Crystal record: La11Co4Tl4In5 (Cmmm)

The starting structure is that of Tb11Pd4In9 (Cmmm), with Pd replaced by Co, Tb replaced by La, and the In on one of its sites replaced by Tl.

VASP relaxed the atoms and the lattice in PBE, with PBE PAW potentials (Co, In_d, La, Tl_d), a 520 eV cutoff, Gaussian smearing of 0.1 eV and 2×2×7 k-points along the computed cell's own vectors. The spins are collinear and spin–orbit coupling is left out, so no moment has an orbital part. An atom's moment is the part within a sphere round it, so the atoms' moments needn't add up to the cell's.

Computing times, on virtual CPUs of a shared Intel Xeon server
Method | k-points | Work | Runs | Total CPU time
PBE (VASP) | 2×2×7 | 1 cell of 24 atoms, relaxed | 5 | 14 h
A total includes any relaxation, mostly from another method's geometry, and further runs for band edges, spin states, other properties or references, whose cells and meshes can differ.

The PBE formation energy is against the pure elements, each relaxed by the same method, and has no fitted corrections. In a test on known compounds, such values lay typically 0.05 eV per atom from measured enthalpies, and over 0.18 in one case of ten. It doesn't show whether the crystal is stable against other compounds.

Net spin moment of the 24-atom cell: PBE gives 0.00 μB
Formation energy: PBE gives −0.384 eV/atom
Volume: PBE gives 27.52 Å³ per atom

In PBE the state given has no atom with a moment of 0.1 μB or more, and no gap or one of under 0.1 eV. Its spins started with sizes of 2.5 μB on Co. The crystal was first relaxed from a start with parallel spins, and two other patterns of signs were then tried at that geometry. Both ended with much the same moments as the first. An order that wasn't tried may lie lower. The relaxation kept the symmetry of the atoms and their starting spins. Any distortions of under 0.02 Å were then averaged out.

The crystal is orthorhombic, Cmmm (No. 65), with a = 15.222 Å, b = 22.709 Å, c = 3.822 Å. These and the sites are of the conventional cell, and the computed one has 24 atoms.

Element | Site | Position | Spin moment in PBE (μB)
Co | 8q | 0.3379, 0.0987, 1/2 | 0.00
In | 8q | 0.1524, 0.0683, 1/2 | 0.00
In | 2c | 0, 1/2, 1/2 | 0.00
La | 8p | 0.2546, 0.1654, 0 | 0.00
La | 4i | 0, 0.1575, 0 | 0.00
La | 4i | 0, 0.3758, 0 | 0.00
La | 4g | 0.3146, 0, 0 | 0.00
La | 2a | 0, 0, 0 | 0.00
Tl | 8q | 0.1027, 0.2612, 1/2 | 0.00